Relaxed structures: Nb2S3Se

The S and Se atoms of Nb2S3Se were arranged in different patterns on the sites that they share. All patterns used one cell of 12 atoms with 8 of these sites, and the atoms and the lattice relaxed.

Nb2S3Se (P3m1), P3m1 order with 20% unlike pairs, relaxed in PBE+D3(BJ) (VASP):
{"group": "P3m1", "cell": {"a": 3.332, "c": 12.08}, "sites": [["Nb", "1a", 0, 0, 0.754], ["Nb", "1c", "2/3", "1/3", 0.2398], ["S", "1a", 0, 0, 0.1142], ["S", "1c", "2/3", "1/3", 0.6253], ["S", "1c", "2/3", "1/3", 0.8823], ["Se", "1a", 0, 0, 0.3845]]}

Nb2S3Se (P-3m1), P-3m1 order with 20% unlike pairs, relaxed in PBE+D3(BJ) (VASP):
{"group": "P-3m1", "cell": {"a": 3.333, "c": 24.115}, "sites": [["Nb", "2d", "1/3", "2/3", 0.1228], ["Nb", "2d", "1/3", "2/3", 0.6202], ["S", "2d", "1/3", "2/3", 0.4428], ["S", "2d", "1/3", "2/3", 0.8127], ["S", "2d", "1/3", "2/3", 0.9414], ["Se", "2d", "1/3", "2/3", 0.3075]]}

Nb2S3Se (P-6m2), P3m1 order with 15% unlike pairs, relaxed in PBE+D3(BJ) (VASP):
{"group": "P-6m2", "cell": {"a": 3.33, "c": 24.126}, "sites": [["Nb", "1c", "1/3", "2/3", 0], ["Nb", "1d", "1/3", "2/3", 0.5], ["Nb", "2g", 0, 0, 0.2454], ["S", "2g", 0, 0, 0.0644], ["S", "2h", "1/3", "2/3", 0.1813], ["S", "2h", "1/3", "2/3", 0.31], ["Se", "2g", 0, 0, 0.4288]]}

Nb2S3Se (P-3m1), P-3m1 order with 5% unlike pairs, relaxed in PBE+D3(BJ) (VASP):
{"group": "P-3m1", "cell": {"a": 3.333, "c": 24.144}, "sites": [["Nb", "2d", "1/3", "2/3", 0.366], ["Nb", "2d", "1/3", "2/3", 0.8771], ["S", "2d", "1/3", "2/3", 0.0586], ["S", "2d", "1/3", "2/3", 0.1872], ["S", "2d", "1/3", "2/3", 0.6968], ["Se", "2d", "1/3", "2/3", 0.5617]]}
